Relaxed structures: NbW3Se8

Biaxial strain was applied to NbW3Se8 in the (010) plane. Positive strain is tensile. Indices refer to the conventional cell of the ordered crystal (Imm2). On the hexagonal axes of the simpler crystal in which Nb and W aren't told apart, (010) is of the type {0001}. The atoms and the rest of the lattice relaxed, so that the only stress is the imposed one.

NbW3Se8 (Imm2), -2% biaxial strain in the (010) plane, relaxed in PBE+D3(BJ) (VASP):
{"group": "Imm2", "cell": {"a": 3.251, "b": 25.508, "c": 5.631}, "sites": [["Nb", "2b", 0, 0.5, 0.3255], ["Se", "4d", 0, 0.0687, 0.6642], ["Se", "4d", 0, 0.1835, 0.3331], ["Se", "4d", 0, 0.3165, 0.3333], ["Se", "4d", 0, 0.434, 0.6693], ["W", "2a", 0, 0, 0.3414], ["W", "4d", 0, 0.25, 0.6666]]}

NbW3Se8 (Imm2), -1% biaxial strain in the (010) plane, relaxed in PBE+D3(BJ) (VASP):
{"group": "Imm2", "cell": {"a": 3.284, "b": 25.411, "c": 5.688}, "sites": [["Nb", "2b", 0, 0.5, 0.6749], ["Se", "4d", 0, 0.0684, 0.3359], ["Se", "4d", 0, 0.1837, 0.6669], ["Se", "4d", 0, 0.3163, 0.6667], ["Se", "4d", 0, 0.4342, 0.3305], ["W", "2a", 0, 0, 0.6583], ["W", "4d", 0, 0.25, 0.3335]]}

NbW3Se8 (Imm2), +1% biaxial strain in the (010) plane, relaxed in PBE+D3(BJ) (VASP):
{"group": "Imm2", "cell": {"a": 3.351, "b": 25.231, "c": 5.803}, "sites": [["Nb", "2b", 0, 0.5, 0.6745], ["Se", "4d", 0, 0.0678, 0.3364], ["Se", "4d", 0, 0.1842, 0.6668], ["Se", "4d", 0, 0.3158, 0.6667], ["Se", "4d", 0, 0.4346, 0.33], ["W", "2a", 0, 0, 0.659], ["W", "4d", 0, 0.25, 0.3334]]}

NbW3Se8 (Imm2), +2% biaxial strain in the (010) plane, relaxed in PBE+D3(BJ) (VASP):
{"group": "Imm2", "cell": {"a": 3.384, "b": 25.14, "c": 5.86}, "sites": [["Nb", "2b", 0, 0.5, 0.674], ["Se", "4d", 0, 0.0675, 0.3366], ["Se", "4d", 0, 0.1845, 0.6668], ["Se", "4d", 0, 0.3155, 0.6668], ["Se", "4d", 0, 0.4348, 0.3296], ["W", "2a", 0, 0, 0.6596], ["W", "4d", 0, 0.25, 0.3334]]}

NbW3Se8 (Imm2), +2% biaxial strain in the (010) plane, other dimensions held, relaxed in PBE+D3(BJ) (VASP):
{"group": "Imm2", "cell": {"a": 3.384, "b": 25.319, "c": 5.86}, "sites": [["Nb", "2b", 0, 0.5, 0.6743], ["Se", "4d", 0, 0.0671, 0.3366], ["Se", "4d", 0, 0.1849, 0.6668], ["Se", "4d", 0, 0.3151, 0.6667], ["Se", "4d", 0, 0.4353, 0.3296], ["W", "2a", 0, 0, 0.6594], ["W", "4d", 0, 0.25, 0.3334]]}
